Computed properties of Pb2Bi2Fe2ZrTiO12 (C2)

This crystal was built from PbBiFeTiO6 (Imm2) by replacing 50% of the Ti by Zr in an ordered pattern.

We optimised the atoms and lattice with plane-wave r2SCAN in VASP, keeping the symmetry. We then ran the hybrid HSEsol (VASP) on the result.

Computing times, on virtual CPUs of a shared Intel Xeon server
Method | k-points | One run
r2SCAN (VASP) | 4×4×3 | not given
r2SCAN (GPAW) | 4×4×3 | 40 min on 8 CPUs
mBJ (VASP) | 4×4×3 | not given
HSEsol (VASP) | 2×2×2 | not given
One run is the wall time to compute the 20-atom cell from scratch, at fixed geometry with those k-points, plus any analysis of its bands, orbitals and charges, which differs between methods.

A machine-learned potential finds that this structure, once disturbed, distorts and gains at least 10 meV per atom. Spin-orbit coupling is left out of the properties listed below, though the crystal holds Bi and Pb. Bulk Pb2Bi2Fe2ZrTiO12 was computed with parallel spins. At its relaxed geometry under PBEsol, one antiparallel start ends about 25 meV per magnetic atom lower, so the moment, gap and stability given are not the ground state's.

data_Pb2Bi2Fe2ZrTiO12
_symmetry_space_group_name_H-M 'C2'
_symmetry_Int_Tables_number 5
_cell_length_a 7.744
_cell_length_b 9.218
_cell_length_c 7.721
_cell_angle_alpha 90
_cell_angle_beta 90.37
_cell_angle_gamma 90
loop_
_atom_site_label
_atom_site_fract_x
_atom_site_fract_y
_atom_site_fract_z
O1 0.2389 0.9132 0.0093
O2 0.254 0.4153 0.506
O3 0.0065 0.408 0.7396
O4 0.0024 0.9173 0.2531
O5 0 0.6724 0
O6 0 0.1609 0.5
O7 0 0.1857 0
O8 0 0.6777 0.5
Zr1 0 0.4642 0
Ti1 0 0.9727 0.5
Fe1 0 0.9872 0
Fe2 0 0.4785 0.5
Pb1 0.255 0.2419 0.254
Bi1 0.2378 0.7743 0.2538

Method | Band gap (eV) | Formation energy (eV/atom) | Spin moment per atom (μB) | Volume per atom (Å³)
r2SCAN | 1.58 | −2.048 | 0.50 | 13.78
HSEsol | 2.49 | n/a | 0.50 | n/a

In r2SCAN the valence edge is mainly O p and Pb s; the conduction edge is mainly Fe d. Local-orbital BLYP in the program SIESTA disagrees on the volume per atom, giving 15.44 Å³. PBEsol in the program VASP disagrees on the band gap, giving 0.57 eV.

At 0 K, the machine-learned potential MACE-MPA-0 finds it unstable, with imaginary vibration at the zone centre (down to 69i cm⁻¹).